Computed properties of Cu4Rh2Ti5Al (I4mm)

Cu4Rh2Ti5Al was built from Ru2RhAl3 (P4/mmm) by replacing Ru by Cu, then replacing 83.3% of the Al by Ti in an ordered pattern.

Method
r2SCAN: meta-GGA DFT (VASP), gave the structure
PBEsol: plane-wave DFT (Quantum ESPRESSO), relaxed for itself
MACE-MPA-0: machine-learned potential, relaxed for itself

Computing times, on virtual CPUs of a shared Intel Xeon server
Method | k-points | One run
r2SCAN (VASP) | 8×8×8 | not given
PBEsol (Quantum ESPRESSO) | 8×8×8 | 12 min on 16 CPUs
MACE-MPA-0 | n/a | under 1 s on 1 CPU
One run is the wall time to compute the 12-atom cell from scratch, at fixed geometry with those k-points, plus any analysis of its bands, orbitals and charges, which differs between methods.

r2SCAN tends to overstate a metal's moments. The density of states is a broadened average over interpolated bands, and can be 20% or more from the value at the Fermi level itself. The spins were started parallel, and another order may lie lower.

Properties
Property | r2SCAN | PBEsol | MACE-MPA-0
Formation energy (eV/atom) | −0.401 | −0.363 | −0.363
Spin moment per atom (μB) | 0.30 | 0.16 | n/a
Volume per atom (Å³) | 14.25 | 13.92 | 14.46
Bulk modulus (GPa) | n/a | n/a | 140
Density of states within 0.4 eV of E_F (states/eV per atom) | 0.70 | 0.99 | n/a

It has no band gap in r2SCAN.

Stability
At 0 K, MACE-MPA-0 finds it unstable, with imaginary vibration in a supercell of 48 atoms (down to 48i cm⁻¹).

Structure
The crystal is tetragonal (I4mm). Its primitive cell in extended XYZ format, in Å:
12
Lattice="-3.0052 3.0052 0 -3.0052 -3.0052 0 3.0052 0 9.4694" pbc="T T T"
Ti -1.503 -1.503 4.694
Ti -1.503 1.503 4.792
Ti -1.503 -1.503 1.558
Ti -1.503 1.503 1.636
Ti -1.503 -1.503 7.841
Al -1.503 1.503 7.851
Cu 0 0 3.122
Cu -3.005 0 3.122
Cu 0 0 6.407
Cu -3.005 0 6.407
Rh -3.005 0 9.427
Rh 0 0 9.427